Relaxed structures: TiIr3

Hydrostatic pressure was applied to TiIr3. The atoms and the lattice relaxed at each pressure.

TiIr3 (Pm-3m), at 5 GPa, relaxed in r2SCAN (our DFT code):
{"group": "Pm-3m", "cell": {"a": 3.831}, "sites": [["Ir", "3c", 0, 0.5, 0.5], ["Ti", "1a", 0, 0, 0]]}

TiIr3 (Pm-3m), at 5 GPa, relaxed in PBEsol (our DFT code):
{"group": "Pm-3m", "cell": {"a": 3.814}, "sites": [["Ir", "3c", 0, 0.5, 0.5], ["Ti", "1a", 0, 0, 0]]}

TiIr3 (Pm-3m), at 5 GPa, relaxed in OFR2 (VASP):
{"group": "Pm-3m", "cell": {"a": 3.823}, "sites": [["Ir", "3c", 0, 0.5, 0.5], ["Ti", "1a", 0, 0, 0]]}

TiIr3 (Pm-3m), at 5 GPa, relaxed in r2SCAN+rVV10 (VASP):
{"group": "Pm-3m", "cell": {"a": 3.831}, "sites": [["Ir", "3c", 0, 0.5, 0.5], ["Ti", "1a", 0, 0, 0]]}

TiIr3 (Pm-3m), at 5 GPa, relaxed in HSE06 (our DFT code):
{"group": "Pm-3m", "cell": {"a": 3.816}, "sites": [["Ir", "3c", 0, 0.5, 0.5], ["Ti", "1a", 0, 0, 0]]}

TiIr3 (Pm-3m), at 5 GPa, relaxed in vdW-DF2 (SIESTA):
{"group": "Pm-3m", "cell": {"a": 3.944}, "sites": [["Ir", "3c", 0, 0.5, 0.5], ["Ti", "1a", 0, 0, 0]]}

TiIr3 (Pm-3m), at 10 GPa, relaxed in r2SCAN (our DFT code):
{"group": "Pm-3m", "cell": {"a": 3.814}, "sites": [["Ir", "3c", 0, 0.5, 0.5], ["Ti", "1a", 0, 0, 0]]}

TiIr3 (Pm-3m), at 10 GPa, relaxed in PBEsol (our DFT code):
{"group": "Pm-3m", "cell": {"a": 3.797}, "sites": [["Ir", "3c", 0, 0.5, 0.5], ["Ti", "1a", 0, 0, 0]]}

TiIr3 (Pm-3m), at 10 GPa, relaxed in OFR2 (VASP):
{"group": "Pm-3m", "cell": {"a": 3.805}, "sites": [["Ir", "3c", 0, 0.5, 0.5], ["Ti", "1a", 0, 0, 0]]}

TiIr3 (Pm-3m), at 10 GPa, relaxed in r2SCAN+rVV10 (VASP):
{"group": "Pm-3m", "cell": {"a": 3.814}, "sites": [["Ir", "3c", 0, 0.5, 0.5], ["Ti", "1a", 0, 0, 0]]}

TiIr3 (Pm-3m), at 10 GPa, relaxed in HSE06 (our DFT code):
{"group": "Pm-3m", "cell": {"a": 3.799}, "sites": [["Ir", "3c", 0, 0.5, 0.5], ["Ti", "1a", 0, 0, 0]]}

TiIr3 (Pm-3m), at 10 GPa, relaxed in vdW-DF2 (SIESTA):
{"group": "Pm-3m", "cell": {"a": 3.919}, "sites": [["Ir", "3c", 0, 0.5, 0.5], ["Ti", "1a", 0, 0, 0]]}

TiIr3 (Pm-3m), at 20 GPa, relaxed in r2SCAN (our DFT code):
{"group": "Pm-3m", "cell": {"a": 3.781}, "sites": [["Ir", "3c", 0, 0.5, 0.5], ["Ti", "1a", 0, 0, 0]]}

TiIr3 (Pm-3m), at 20 GPa, relaxed in PBEsol (our DFT code):
{"group": "Pm-3m", "cell": {"a": 3.765}, "sites": [["Ir", "3c", 0, 0.5, 0.5], ["Ti", "1a", 0, 0, 0]]}

TiIr3 (Pm-3m), at 20 GPa, relaxed in LDA (VASP):
{"group": "Pm-3m", "cell": {"a": 3.756}, "sites": [["Ir", "3c", 0, 0.5, 0.5], ["Ti", "1a", 0, 0, 0]]}

TiIr3 (Pm-3m), at 20 GPa, relaxed in OFR2 (VASP):
{"group": "Pm-3m", "cell": {"a": 3.773}, "sites": [["Ir", "3c", 0, 0.5, 0.5], ["Ti", "1a", 0, 0, 0]]}

TiIr3 (Pm-3m), at 20 GPa, relaxed in r2SCAN+rVV10 (VASP):
{"group": "Pm-3m", "cell": {"a": 3.782}, "sites": [["Ir", "3c", 0, 0.5, 0.5], ["Ti", "1a", 0, 0, 0]]}

TiIr3 (Pm-3m), at 20 GPa, relaxed in HSE06 (our DFT code):
{"group": "Pm-3m", "cell": {"a": 3.768}, "sites": [["Ir", "3c", 0, 0.5, 0.5], ["Ti", "1a", 0, 0, 0]]}

TiIr3 (Pm-3m), at 20 GPa, relaxed in vdW-DF2 (SIESTA):
{"group": "Pm-3m", "cell": {"a": 3.876}, "sites": [["Ir", "3c", 0, 0.5, 0.5], ["Ti", "1a", 0, 0, 0]]}
